Relaxed structures: Hf3CN2

In Hf3CN2, one N atom in 12 (site 1 of 2) was replaced by O or F. All runs used one cell of 36 atoms, in which the atoms and the lattice relaxed.

Hf3CN2 (C2/c), relaxed in r2SCAN:
{"group": "C2/c", "cell": {"a": 5.598, "b": 9.68, "c": 5.593, "beta": 109.58}, "sites": [["C", "4e", 0, 0.4167, 0.25], ["Hf", "4d", 0.25, 0.25, 0.5], ["Hf", "8f", 0.2453, 0.4185, 0.0031], ["N", "4e", 0, 0.0835, 0.25], ["N", "4e", 0, 0.2505, 0.75]]}

Hf3CN2 (C2/c), relaxed in PBE:
{"group": "C2/c", "cell": {"a": 5.621, "b": 9.72, "c": 5.617, "beta": 109.59}, "sites": [["C", "4e", 0, 0.4167, 0.25], ["Hf", "4d", 0.25, 0.25, 0.5], ["Hf", "8f", 0.2456, 0.4184, 0.003], ["N", "4e", 0, 0.0835, 0.25], ["N", "4e", 0, 0.2505, 0.75]]}

O substituting for N (site 1 of 2) in Hf3CN2 (C2/c), 1 in 12, relaxed in r2SCAN:
36
Lattice="-0.9264 -4.842 -5.269 -0.9264 4.842 -5.269 7.4761 0 -5.2804" pbc="T T T"
Hf 6.046 -2.364 -13.223
Hf 3.256 -0.8 -13.149
C 1.408 -0.798 -11.862
N 4.211 0.809 -11.87
Hf 5.182 -0.782 -10.573
Hf 5.145 2.411 -10.554
Hf -0.382 -0.837 -10.518
Hf 2.313 0.787 -10.516
N 0.481 -2.418 -9.219
N 6.079 -2.418 -9.236
N 3.28 -0.816 -9.227
C 0.471 0.808 -9.237
C 6.09 0.808 -9.218
N 3.28 2.43 -9.227
N 6.081 4.038 -9.238
Hf 4.208 -2.413 -7.898
Hf 1.378 -0.782 -7.882
Hf 6.943 -0.837 -7.937
Hf -1.344 0.793 -7.917
Hf 4.248 0.787 -7.938
Hf 1.416 2.411 -7.9
N 2.334 -2.437 -6.596
C -0.458 -0.826 -6.587
C 5.152 -0.798 -6.593
N 2.35 0.809 -6.585
N -0.458 2.44 -6.587
N 5.153 2.405 -6.59
Hf 3.304 -0.8 -5.306
Hf 0.428 0.793 -5.257
Hf 3.279 2.429 -5.288
Hf 0.514 -2.364 -5.232
Hf 6.003 0.784 -5.221
C 4.207 0.806 -3.958
N 1.406 -0.804 -3.947
Hf 2.411 0.784 -2.696
O 0.469 0.803 -1.318

O substituting for N (site 1 of 2) in Hf3CN2 (C2/c), 1 in 12, relaxed in PBE:
36
Lattice="-0.9298 -4.8629 -5.2923 -0.9298 4.8629 -5.2923 7.5084 0 -5.3047" pbc="T T T"
Hf 6.073 -2.375 -13.282
Hf 3.273 -0.804 -13.21
C 1.416 -0.801 -11.915
N 4.231 0.812 -11.922
Hf -0.386 -0.842 -10.564
Hf 5.203 -0.787 -10.62
Hf 2.325 0.791 -10.566
Hf 5.167 2.422 -10.602
N 0.484 -2.427 -9.261
N 6.106 -2.427 -9.277
N 3.295 -0.818 -9.269
C 0.475 0.811 -9.276
C 6.116 0.811 -9.261
N 3.295 2.44 -9.269
N 6.108 4.055 -9.279
Hf 6.976 -0.842 -7.973
Hf -1.352 0.798 -7.952
Hf 4.265 0.791 -7.972
Hf 4.226 -2.424 -7.934
Hf 1.388 -0.787 -7.918
Hf 1.423 2.422 -7.936
N 2.345 -2.448 -6.625
C -0.459 -0.827 -6.616
C 5.174 -0.801 -6.623
N 2.359 0.812 -6.615
N -0.459 2.447 -6.616
N 5.175 2.415 -6.62
Hf 0.517 -2.375 -5.256
Hf 3.317 -0.804 -5.328
Hf 0.433 0.798 -5.281
Hf 3.294 2.439 -5.311
Hf 6.031 0.789 -5.245
N 1.412 -0.808 -3.966
C 4.225 0.809 -3.976
Hf 2.419 0.789 -2.708
O 0.471 0.807 -1.324

F substituting for N (site 1 of 2) in Hf3CN2 (C2/c), 1 in 12, relaxed in r2SCAN:
36
Lattice="-0.925 -4.8524 -5.2868 -0.925 4.8524 -5.2868 7.5033 0 -5.305" pbc="T T T"
Hf 6.026 -2.301 -13.322
Hf 3.28 -0.809 -13.187
C 1.414 -0.791 -11.905
N 4.226 0.813 -11.917
Hf 5.207 -0.781 -10.627
Hf 2.319 0.787 -10.55
Hf 5.163 2.409 -10.607
Hf -0.335 -0.911 -10.498
N 6.092 -2.435 -9.281
N 3.298 -0.816 -9.263
C 0.476 0.812 -9.279
N 3.298 2.433 -9.263
N 6.093 4.06 -9.288
N 0.504 -2.435 -9.244
C 6.12 0.812 -9.246
Hf 6.93 -0.911 -8.027
Hf 4.277 0.787 -7.975
Hf 4.221 -2.41 -7.915
Hf 1.388 -0.781 -7.898
Hf -1.33 0.798 -7.949
Hf 1.433 2.409 -7.918
N 2.347 -2.45 -6.62
C -0.454 -0.845 -6.61
C 5.182 -0.791 -6.62
N 2.37 0.813 -6.608
N 5.174 2.402 -6.618
N -0.454 2.464 -6.61
Hf 3.315 -0.809 -5.338
Hf 0.422 0.798 -5.271
Hf 3.299 2.443 -5.323
Hf 0.569 -2.301 -5.203
Hf 5.973 0.793 -5.197
N 1.428 -0.792 -3.95
C 4.223 0.808 -3.976
Hf 2.473 0.793 -2.754
F 0.471 0.789 -1.323

F substituting for N (site 1 of 2) in Hf3CN2 (C2/c), 1 in 12, relaxed in PBE:
36
Lattice="-0.9283 -4.8739 -5.3108 -0.9283 4.8739 -5.3108 7.5383 0 -5.3307" pbc="T T T"
Hf 6.054 -2.312 -13.383
Hf 3.298 -0.812 -13.249
C 1.423 -0.795 -11.959
N 4.249 0.816 -11.971
Hf 5.23 -0.787 -10.675
Hf 5.186 2.422 -10.657
Hf 2.333 0.791 -10.602
Hf -0.335 -0.917 -10.547
N 0.507 -2.443 -9.287
N 6.122 -2.443 -9.324
N 3.314 -0.817 -9.306
C 0.481 0.814 -9.318
C 6.147 0.814 -9.293
N 3.314 2.442 -9.306
N 6.123 4.077 -9.33
Hf 6.963 -0.917 -8.064
Hf 4.24 -2.422 -7.952
Hf -1.338 0.803 -7.986
Hf 4.296 0.791 -8.01
Hf 1.442 2.422 -7.954
Hf 1.399 -0.787 -7.936
C 5.206 -0.795 -6.652
N 5.198 2.415 -6.651
N 2.359 -2.459 -6.65
C -0.455 -0.844 -6.64
N 2.38 0.816 -6.641
N -0.455 2.469 -6.64
Hf 3.331 -0.812 -5.362
Hf 0.429 0.803 -5.294
Hf 3.317 2.452 -5.348
Hf 0.575 -2.312 -5.228
Hf 6.002 0.797 -5.223
N 1.434 -0.797 -3.97
C 4.243 0.811 -3.995
Hf 2.483 0.797 -2.767
F 0.473 0.794 -1.329
